Computed properties of Zr6GeSb (Pm-3)

Zr6GeSb was built from Nb3Ge (Pm-3n) by making a 1 + 1 superlattice of Ge and Sb (001) planes, then replacing Nb by Zr.

How was it computed?
r2SCAN: meta-GGA DFT (our DFT code), gave the structure
HSE06: hybrid DFT (our DFT code), at the r2SCAN geometry
PBEsol: plane-wave DFT (our DFT code), relaxed for itself
MACE-MPA-0: machine-learned potential, relaxed for itself

Computing times, on virtual CPUs of a shared AMD EPYC server
Method | k-points | One run
r2SCAN (our DFT code) | 7×7×7 | 23 s on 1 CPU
r2SCAN (VASP) | 7×7×7 | not given
PBEsol (our DFT code) | 7×7×7 | 18 s on 1 CPU
OFR2 (VASP) | 7×7×7 | not given
HSE06 (our DFT code) | 6×6×6 | 36 s on 6 CPUs
MACE-MPA-0 | n/a | under 1 s on 1 CPU
One run is the wall time to compute the 8-atom cell from scratch, at fixed geometry with those k-points, plus any analysis of its bands, orbitals and charges, which differs between methods.

HSE06 tends to make a metal's bands too wide and its moments too large, so a GGA is often nearer to measurement. The density of states is a broadened average over interpolated bands, and can be 20% or more from the value at the Fermi level itself.

What does the calculation predict?
Formation energy (eV/atom): r2SCAN gives −0.430, PBEsol gives −0.446, MACE-MPA-0 gives −0.426
Volume per atom (Å³): r2SCAN gives 21.33, PBEsol gives 20.58, MACE-MPA-0 gives 20.78
Bulk modulus (GPa): PBEsol gives 115, MACE-MPA-0 gives 108
Density of states at E_F (states/eV per atom): r2SCAN gives 1.19, HSE06 gives 1.03, PBEsol gives 1.29
Shear modulus (GPa): PBEsol gives 46, MACE-MPA-0 gives 54
Debye temperature from elasticity (K): PBEsol gives 301, MACE-MPA-0 gives 326
Highest phonon at Γ (cm⁻¹): PBEsol gives 235, MACE-MPA-0 gives 204

It has no band gap in r2SCAN, and the states at the Fermi level are mainly Zr d. It has none in HSE06 either.

What is known of its stability?
At 0 K, PBEsol finds no imaginary vibration at the zone centre.

Where are the atoms?
The crystal is cubic (Pm-3). Its primitive cell in fractional coordinates:
a, b, c = 5.546, 5.546, 5.546 Å; α, β, γ = 90°, 90°, 90°
Sb 0 0 0
Ge 0.5 0.5 0.5
Zr 0.7453 0 0.5
Zr 0.2547 0 0.5
Zr 0.5 0.2547 0
Zr 0.5 0.7453 0
Zr 0 0.5 0.7453
Zr 0 0.5 0.2547